MnCo4InGa2 (Pmmm)

MnCo4InGa2 was modelled from MnCo4Al3 (Pmmm) by replacing 33.3% of the Al by In in an ordered pattern, then replacing Al by Ga.

How was it computed?
The DFT code relaxed the cell in PBEsol, with the DFT code's soft PAW datasets, plane waves to 420 eV, Gaussian smearing of 0.1 eV. A copy was also relaxed with the machine-learned potential SevenNet-l3i5.

Computing times, on virtual CPUs of a shared AMD EPYC server
Method | k-points | One run
PBEsol | 13×9×5 | 96 s on 1 CPU
r2SCAN | 13×9×5 | 2.3 min on 1 CPU
SevenNet-l3i5 | n/a | under 1 s on 1 CPU
PBEsol+DMFT (w2dynamics) | 12×8×4 | not given
One run is the wall time to compute the 8-atom cell from scratch, at fixed geometry with those k-points, plus any analysis of its bands, orbitals and charges, which differs between methods. DMFT's k-points and times are for primitive cells, which can have fewer atoms, and one run covers its bands and all the iterations of its loop.

The formation energy's elemental references include antiferromagnetic fcc Mn. Bulk MnCo4InGa2 was computed with parallel spins. At its relaxed geometry under PBEsol, the lower of two antiparallel starts ends within 15 meV per magnetic atom, so the true order is left open.

Where are the atoms?
data_MnCo4InGa2
_symmetry_space_group_name_H-M 'Pmmm'
_symmetry_Int_Tables_number 47
_cell_length_a 2.945
_cell_length_b 4.076
_cell_length_c 8.118
_cell_angle_alpha 90
_cell_angle_beta 90
_cell_angle_gamma 90
loop_
_atom_site_label
_atom_site_fract_x
_atom_site_fract_y
_atom_site_fract_z
In1 0 0 0.5
Ga1 0 0.5 0.2381
Mn1 0 0 0
Co1 0.5 0.5 0
Co2 0.5 0.5 0.5
Co3 0.5 0 0.2331

What does the calculation predict?
Formation energy (eV/atom): PBEsol gives −0.108, SevenNet-l3i5 gives −0.096
Spin moment per atom (μB): PBEsol gives 0.60
Volume per atom (Å³): PBEsol gives 12.18, SevenNet-l3i5 gives 12.96
Bulk modulus (GPa): PBEsol gives 185, SevenNet-l3i5 gives 172

It has no band gap in PBEsol, and the states at the Fermi level are mainly Co d. Dynamical mean-field theory (PBEsol+DMFT in w2dynamics; U = 7.3 eV and J = 0.88 eV on Co d; U = 6 eV and J = 0.76 eV on Mn d) describes the paramagnet at 600 K. Such results depend on U and J. The paramagnet is a metal whose carriers scatter off the localised d electrons of Mn, so no mass enhancement is given. It has unscreened d moments of up to 3.3 μB.

What is known of its stability?
At 0 K, PBEsol finds no imaginary vibration at the zone centre, though r2SCAN in a DFT program finds it unstable against strain.